TaPt2SSe5 (P3m1)

The starting structure is that of PtSe2 (P-3m1), with 1/6 of the Se replaced by S and 1/3 of the Pt replaced by Ta in one ordered arrangement.

The geometry is from rVV10 (our DFT code, 420 eV cutoff) under symmetry constraints. Single-point runs followed with the hybrid HSE06 (our DFT code).

Computing times, on virtual CPUs of a shared AMD EPYC server
Method | k-points | One run
rVV10 (our DFT code) | 10×10×2 | 74 s on 1 CPU
r2SCAN+rVV10 (our DFT code) | 10×10×2 | 47 s on 1 CPU
HSE06 (our DFT code) | 10×10×2 | 82 s on 8 CPUs
HSE06 (VASP) | 10×10×2 | not given
RPA@PBEsol (VASP) | n/a | not given
One run is the wall time to compute the 9-atom cell from scratch, at fixed geometry with those k-points, plus any analysis of its bands, orbitals and charges, which differs between methods. HSE06 (VASP) takes its exact exchange from every second k-point along each axis. The RPA's time for a cell covers about twenty starts of its program, on the primitive cell and several k-meshes, which count as one run.

The formation energy's elemental references include the S8 molecule. HSE06 tends to make a metal's bands too wide and its moments too large, so a GGA is often nearer to measurement. The density of states is a broadened average over interpolated bands, and can be 20% or more from the value at the Fermi level itself. The geometry comes from the rVV10 functional, which tends to make lattice constants too large, by up to about 3%.

{"space_group": "P3m1 (No. 156)", "abc_angstrom": [3.69, 3.69, 16.933], "angles": [90, 90, 120], "sites": [["S", "1b", 0.3333, 0.6667, 0.4204], ["Se", "1c", 0.6667, 0.3333, 0.2667], ["Se", "1b", 0.3333, 0.6667, 0.0958], ["Se", "1c", 0.6667, 0.3333, 0.572], ["Se", "1c", 0.6667, 0.3333, 0.907], ["Se", "1b", 0.3333, 0.6667, 0.7357], ["Ta", "1a", 0, 0, 0.0013], ["Pt", "1a", 0, 0, 0.3477], ["Pt", "1a", 0, 0, 0.6534]]}

Formation energy (eV/atom): rVV10 gives −0.467
Volume per atom (Å³): rVV10 gives 22.19
Bulk modulus (GPa): rVV10 gives 46
Density of states at E_F (states/eV per atom): rVV10 gives 0.30, HSE06 gives 0.22

It has no band gap in rVV10, and the states at the Fermi level are mainly Ta d and Se p. It has none in HSE06 either. LDA in the program VASP disagrees on the volume per atom, giving 19.84 Å³. BEEF-vdW in the program VASP disagrees on the volume per atom, giving 24.30 Å³.

At 0 K, rVV10 finds no imaginary vibration at the zone centre. The RPA's numerical error is about 5 meV per atom in a crystal with a clear gap and 15 in one without (40 in a magnetic metal), or at times three times that, so it doesn't resolve smaller differences. In RPA@PBEsol (VASP), at the rVV10 geometry and so with some strain energy, this crystal's formation energy from the elements is −0.529 eV/atom.